Crystal record: HfZrTiN3 (P2/m)

The starting structure is that of HfN (Fm-3m), with 1/3 of the Hf replaced by Ti and 1/3 of the Hf replaced by Zr in one ordered arrangement.

How was it computed?
The geometry is from r2SCAN (VASP, 520 eV cutoff) under symmetry constraints. Values from the machine-learned potential PET-MAD-S 1.6 follow a separate relaxation.

Computing times, on virtual CPUs of a shared Intel Xeon server
Method | k-points | One run
r2SCAN (VASP) | 6×10×4 | not given
r2SCAN (GPAW) | 6×10×4 | 16 min on 8 CPUs
LAK (VASP) | 6×10×4 | not given
PET-MAD-S 1.6 | n/a | under 1 s on 1 CPU
One run is the wall time to compute the 12-atom cell from scratch, at fixed geometry with those k-points, plus any analysis of its bands, orbitals and charges, which differs between methods.

The density of states is a broadened average over interpolated bands, and can be 20% or more from the value at the Fermi level itself.

What does the calculation predict?
Method | Formation energy (eV/atom) | Volume per atom (Å³) | Bulk modulus (GPa) | Density of states within 0.4 eV of E_F (states/eV per atom)
r2SCAN | −1.956 | 11.07 | n/a | 0.34
PET-MAD-S 1.6 | −1.939 | 11.13 | 224 | n/a

It has no band gap in r2SCAN, and the states at the Fermi level are mainly Ti d and Zr d.

What is known of its stability?
At 0 K, PET-MAD-S 1.6 finds no imaginary vibration in a supercell of 48 atoms. In r2SCAN another ordering, of space group Cm, lies 6 meV/atom lower.

Where are the atoms?
{"space_group": "P2/m (No. 10)", "abc_angstrom": [5.482, 3.159, 7.671], "angles": [90, 90.1, 90], "sites": [["N", "2m", 0.3262, 0, 0.1578], ["N", "1c", 0, 0, 0.5], ["N", "2n", 0.8403, 0.5, 0.1556], ["N", "1h", 0.5, 0.5, 0.5], ["Ti", "1a", 0, 0, 0], ["Ti", "1e", 0.5, 0.5, 0], ["Zr", "2m", 0.6653, 0, 0.3227], ["Hf", "2n", 0.1678, 0.5, 0.3258]]}